Relaxed structures: LaTaN2O

In LaTaN2O, every La atom was replaced by Sc, Y or Lu. Each began in the structure of LaTaN2O, and the atoms and the lattice relaxed within its symmetry.

LaTaN2O (Ima2), relaxed in r2SCAN-L (VASP):
{"group": "Ima2", "cell": {"a": 7.922, "b": 5.799, "c": 5.786}, "sites": [["La", "4b", 0.25, 0.5112, 0.5013], ["N", "8c", 0.0446, 0.7497, 0.7323], ["O", "4b", 0.25, 0.0831, 0.4783], ["Ta", "4a", 0, 0, 0.5056]]}

ScTaN2O (Ima2), relaxed in r2SCAN (our DFT code):
{"group": "Ima2", "cell": {"a": 7.743, "b": 5.365, "c": 5.581}, "sites": [["N", "8c", 0.0789, 0.2465, 0.7354], ["O", "4b", 0.25, 0.6496, 0.497], ["Sc", "4b", 0.25, 0.0495, 0.4859], ["Ta", "4a", 0, 0, 0.9961]]}

ScTaN2O (Ima2), relaxed in r2SCAN-L (VASP):
{"group": "Ima2", "cell": {"a": 7.759, "b": 5.377, "c": 5.594}, "sites": [["N", "8c", 0.0792, 0.7463, 0.736], ["O", "4b", 0.25, 0.1504, 0.4979], ["Sc", "4b", 0.25, 0.5498, 0.485], ["Ta", "4a", 0, 0, 0.495]]}

YTaN2O (Ima2), relaxed in r2SCAN-L (VASP):
{"group": "Ima2", "cell": {"a": 7.822, "b": 5.609, "c": 5.67}, "sites": [["N", "8c", 0.0634, 0.7493, 0.7352], ["O", "4b", 0.25, 0.1181, 0.4845], ["Ta", "4a", 0, 0, 0.4997], ["Y", "4b", 0.25, 0.529, 0.4951]]}

LuTaN2O (Ima2), held on the lattice of LaTaN2O, relaxed in r2SCAN-L (VASP):
{"group": "Ima2", "cell": {"a": 7.918, "b": 5.801, "c": 5.789}, "sites": [["Lu", "4b", 0.25, 0.0411, 0.4998], ["N", "8c", 0.0673, 0.2459, 0.2304], ["O", "4b", 0.25, 0.6254, 0.479], ["Ta", "4a", 0, 0, 0.0102]]}
